Relaxed structures: MgZn2O3

In MgZn2O3, one Zn atom in 12 (site 2 of 4) was replaced by Cu or Cd. All runs used one cell of 36 atoms, in which the atoms and the lattice relaxed.

Cu substituting for Zn (site 2 of 4) in MgZn2O3 (Cm), 1 in 12, spin-polarized, relaxed in PBEsol (VASP):
36
Lattice="-1.8911 0 7.4162 5.8798 -4.8812 0.0336 5.8798 4.8812 0.0336" pbc="T T T"
Zn 9.018 -1.62 0.449
Zn 3.161 0 0.409
Zn 9.018 1.62 0.449
Zn 6.319 -3.248 0.848
Zn 6.319 3.248 0.848
Cu 6.309 0 0.851
O 7.291 -1.63 1.408
O 1.422 0 1.362
O 7.291 1.63 1.408
O 4.567 -3.255 1.799
O 4.586 0 1.8
O 4.567 3.255 1.799
Zn 4.484 -1.63 2.928
Zn 4.484 1.63 2.928
Zn 10.362 0 2.961
Mg 7.666 -1.62 3.335
Mg 1.792 0 3.298
Mg 7.666 1.62 3.335
O 2.737 -1.631 3.859
O 8.621 0 3.902
O 2.737 1.631 3.859
O 0.048 0 4.242
O 5.924 -1.628 4.279
O 5.924 1.628 4.279
Zn 5.836 -3.255 5.404
Zn 5.823 0 5.411
Zn 5.836 3.255 5.404
Mg 3.142 -1.629 5.791
Mg 9.026 0 5.827
Mg 3.142 1.629 5.791
O 4.09 -3.256 6.331
O 4.074 0 6.302
O 4.09 3.256 6.331
O 1.394 -1.632 6.723
O 7.277 0 6.75
O 1.394 1.632 6.723

Cd substituting for Zn (site 2 of 4) in MgZn2O3 (Cm), 1 in 12, relaxed in PBEsol (VASP):
36
Lattice="-1.9027 0 7.4537 5.9192 -4.9185 0.0346 5.9192 4.9185 0.0346" pbc="T T T"
Zn 9.13 -1.661 0.444
Zn 3.12 0 0.407
Zn 9.13 1.661 0.444
Zn 6.358 -3.305 0.849
Zn 6.358 3.305 0.849
Cd 6.348 0 0.873
O 7.439 -1.78 1.444
O 1.4 0 1.376
O 7.439 1.78 1.444
O 4.614 -3.28 1.818
O 4.614 3.28 1.818
O 4.419 0 1.91
Zn 4.483 -1.669 2.976
Zn 10.438 0 2.979
Zn 4.483 1.669 2.976
Mg 1.826 0 3.305
Mg 7.731 -1.652 3.37
Mg 7.731 1.652 3.37
O 2.738 -1.648 3.899
O 8.674 0 3.917
O 2.738 1.648 3.899
O 5.97 -1.65 4.289
O 0.054 0 4.261
O 5.97 1.65 4.289
Zn 5.878 -3.284 5.425
Zn 5.895 0 5.392
Zn 5.878 3.284 5.425
Mg 3.155 -1.65 5.804
Mg 3.155 1.65 5.804
Mg 9.081 0 5.857
O 4.103 0 6.199
O 4.115 -3.28 6.356
O 4.115 3.28 6.356
O 1.41 -1.627 6.745
O 1.41 1.627 6.745
O 7.314 0 6.794
